Relaxed structures: Sn3Si5Ge8

In Sn3Si5Ge8, every Sn atom was replaced by C or Pb. Each began in the structure of Sn3Si5Ge8, and the atoms and the lattice relaxed within its symmetry.

Sn3Si5Ge8 (R3m), relaxed in PBEsol:
{"group": "R3m", "cell": {"a": 4.067, "c": 79.955}, "sites": [["Ge", "3a", 0, 0, 0.0959], ["Ge", "3a", 0, 0, 0.2202], ["Ge", "3a", 0, 0, 0.3441], ["Ge", "3a", 0, 0, 0.4683], ["Ge", "3a", 0, 0, 0.5925], ["Ge", "3a", 0, 0, 0.7168], ["Ge", "3a", 0, 0, 0.841], ["Ge", "3a", 0, 0, 0.9717], ["Si", "3a", 0, 0, 0.0016], ["Si", "3a", 0, 0, 0.1258], ["Si", "3a", 0, 0, 0.25], ["Si", "3a", 0, 0, 0.3743], ["Si", "3a", 0, 0, 0.4985], ["Sn", "3a", 0, 0, 0.6256], ["Sn", "3a", 0, 0, 0.7498], ["Sn", "3a", 0, 0, 0.874]]}

C3Si5Ge8 (R3m), relaxed in PBEsol:
{"group": "R3m", "cell": {"a": 3.669, "c": 73.033}, "sites": [["C", "3a", 0, 0, 0.6233], ["C", "3a", 0, 0, 0.7495], ["C", "3a", 0, 0, 0.8756], ["Ge", "3a", 0, 0, 0.0908], ["Ge", "3a", 0, 0, 0.217], ["Ge", "3a", 0, 0, 0.3435], ["Ge", "3a", 0, 0, 0.4697], ["Ge", "3a", 0, 0, 0.596], ["Ge", "3a", 0, 0, 0.7221], ["Ge", "3a", 0, 0, 0.8483], ["Ge", "3a", 0, 0, 0.9647], ["Si", "3a", 0, 0, 0.1237], ["Si", "3a", 0, 0, 0.2499], ["Si", "3a", 0, 0, 0.376], ["Si", "3a", 0, 0, 0.5022], ["Si", "3a", 0, 0, 0.9976]]}

Pb3Si5Ge8 (R3m), relaxed in PBEsol:
{"group": "R3m", "cell": {"a": 4.093, "c": 81.951}, "sites": [["Ge", "3a", 0, 0, 0.0269], ["Ge", "3a", 0, 0, 0.1601], ["Ge", "3a", 0, 0, 0.2839], ["Ge", "3a", 0, 0, 0.408], ["Ge", "3a", 0, 0, 0.5317], ["Ge", "3a", 0, 0, 0.6555], ["Ge", "3a", 0, 0, 0.779], ["Ge", "3a", 0, 0, 0.9031], ["Pb", "3a", 0, 0, 0.1267], ["Pb", "3a", 0, 0, 0.2506], ["Pb", "3a", 0, 0, 0.3746], ["Si", "3a", 0, 0, 0.5022], ["Si", "3a", 0, 0, 0.626], ["Si", "3a", 0, 0, 0.75], ["Si", "3a", 0, 0, 0.874], ["Si", "3a", 0, 0, 0.9978]]}

Pb3Si5Ge8 (R3m), held on the lattice of Sn3Si5Ge8, relaxed in r2SCAN:
{"group": "R3m", "cell": {"a": 4.072, "c": 80.123}, "sites": [["Ge", "3a", 0, 0, 0.0273], ["Ge", "3a", 0, 0, 0.1599], ["Ge", "3a", 0, 0, 0.2839], ["Ge", "3a", 0, 0, 0.4079], ["Ge", "3a", 0, 0, 0.5317], ["Ge", "3a", 0, 0, 0.6557], ["Ge", "3a", 0, 0, 0.7793], ["Ge", "3a", 0, 0, 0.9033], ["Pb", "3a", 0, 0, 0.1264], ["Pb", "3a", 0, 0, 0.2504], ["Pb", "3a", 0, 0, 0.3744], ["Si", "3a", 0, 0, 0.502], ["Si", "3a", 0, 0, 0.6259], ["Si", "3a", 0, 0, 0.7499], ["Si", "3a", 0, 0, 0.874], ["Si", "3a", 0, 0, 0.9979]]}

Pb3Si5Ge8 (R3m), held on the lattice of Sn3Si5Ge8, relaxed in PBEsol:
{"group": "R3m", "cell": {"a": 4.067, "c": 79.955}, "sites": [["Ge", "3a", 0, 0, 0.027], ["Ge", "3a", 0, 0, 0.1602], ["Ge", "3a", 0, 0, 0.284], ["Ge", "3a", 0, 0, 0.4081], ["Ge", "3a", 0, 0, 0.5318], ["Ge", "3a", 0, 0, 0.6556], ["Ge", "3a", 0, 0, 0.7792], ["Ge", "3a", 0, 0, 0.9032], ["Pb", "3a", 0, 0, 0.1267], ["Pb", "3a", 0, 0, 0.2506], ["Pb", "3a", 0, 0, 0.3746], ["Si", "3a", 0, 0, 0.502], ["Si", "3a", 0, 0, 0.6258], ["Si", "3a", 0, 0, 0.7498], ["Si", "3a", 0, 0, 0.8738], ["Si", "3a", 0, 0, 0.9976]]}
